Computed properties of SnGeSe (P4/nmm)

SnGeSe was derived from ZrGeSe (P4/nmm) by replacing Zr by Sn.

Structure relaxed by PBEsol in a DFT program. Relaxed separately: r2SCAN.

Computing times, on virtual CPUs of a shared Intel Xeon (Granite Rapids) server
Method | k-points | One run
PBEsol | 12×12×5 | 74 s on 1 CPU
r2SCAN | 12×12×5 | 95 s on 1 CPU
One run is the wall time to compute the 6-atom cell from scratch, at fixed geometry with those k-points, plus any analysis of its bands, orbitals and charges, which differs between methods.

A machine-learned potential finds that this structure, once disturbed, distorts and gains at least 72 meV per atom. PBEsol: This metal's shear constants change too much with the k-mesh or smearing to give. The plasma energy is the unscreened one, from the bands' slopes on the Fermi surface, which was sampled on a fine grid of its own, and not on the k-mesh. It is not the plasmon's energy, which is shifted by transitions between bands. Among metals that have been measured, Drude fits to optical data mostly come within 10% of such values for simple and noble metals. They are up to about 40% lower for transition metals and their compounds, and lower still for strongly correlated ones. The mean over directions is a root mean square, and can be far from the value in any one direction: here the values in the basal plane and along c differ by a factor of up to 5.7. In so anisotropic a metal, the value for the direction that conducts least is rough, and can be off twofold or more. The product ρλ of resistivity and mean free path follows from the Fermi surface alone, which was sampled on a fine grid of its own, and not on the k-mesh. It assumes one mean free path λ for all electrons, and gives neither ρ nor λ by itself. The smaller it is, the less resistivity a thin film's or wire's surfaces add. As a guide to real films it is rough: among metals that have been measured, fits to resistivity against thickness match it for some, and are larger for most, at times tenfold. The mean over directions is a harmonic one, and can be far from the value in any one direction: here the values in the basal plane and along c differ more than tenfold.

Property | PBEsol | r2SCAN
Formation energy (eV/atom) | −0.070 | 0.032
Volume per atom (Å³) | 22.84 | 23.98
Drude plasma energy (mean over directions), in eV | 6.08 | 5.99
Resistivity times mean free path, ρλ (mean over directions), in 10⁻¹⁶ Ω m² | 15.4 | 16.6

It has no band gap in PBEsol, and the states at the Fermi level are mainly Ge p and Se p. The machine-learned potential MACE-MPA-0 has no result, as it relaxes the crystal to another structure.

The crystal is tetragonal, P4/nmm (No. 129, origin choice 1), with a = 3.696 Å, c = 10.032 Å. Its sites are Ge 2a (0, 0, 0); Se 2c (0, 1/2, 0.3723); Sn 2c (1/2, 0, 0.2582).